PtAgRu4 (P4/mmm)

This crystal was built from PtCuAl4 (P4/mmm; itself made from Al2Cu by substitution) by replacing Cu by Ag, then replacing Al by In, then replacing In by Ru.

PBE: plane-wave DFT (GPAW), gave the structure
r2SCAN: meta-GGA DFT (VASP), at the PBE geometry
LDA: plane-wave DFT (VASP), at the PBE geometry

Computing times, on virtual CPUs of a shared server
Method | k-points | One run
PBE (GPAW) | 9×9×6 | 1.8 min on 8 CPUs
LDA (VASP) | 9×9×6 | not given
r2SCAN (VASP) | 9×9×6 | not given
One run is the wall time to compute the 6-atom cell from scratch, at fixed geometry with those k-points, plus any analysis of its bands, orbitals and charges, which differs between methods.

A machine-learned potential finds that this structure, once disturbed, distorts and gains at least 752 meV per atom. The density of states is a broadened average over interpolated bands, and can be 20% or more from the value at the Fermi level itself. Bulk PtAgRu4 was computed with parallel spins. At its relaxed geometry under PBE, one antiparallel start ends within 15 meV per magnetic atom, so the true order is left open.

The crystal is tetragonal (P4/mmm). Its primitive cell in extended XYZ format, in Å:
6
Lattice="4.3288 0 0 0 4.3288 0 0 0 5.8837" pbc="T T T"
Ru 2.164 0 1.644
Ru 0 2.164 1.644
Ru 2.164 0 4.24
Ru 0 2.164 4.24
Ag 0 0 0
Pt 0 0 2.942

Property | Method and value
Formation energy (eV/atom) | PBE gives 1.288
Spin moment per atom (μB) | PBE gives 0.48, r2SCAN gives 0.85, LDA gives 0.00
Volume per atom (Å³) | PBE gives 18.38
Density of states at E_F (states/eV per atom) | PBE gives 1.63, r2SCAN gives 1.18, LDA gives 2.08

It has no band gap in PBE, and the states at the Fermi level are mainly Ru d. The machine-learned potential SevenNet-l3i5 has no result, as it relaxes the crystal to another structure.

In PBE it is unstable against its elements.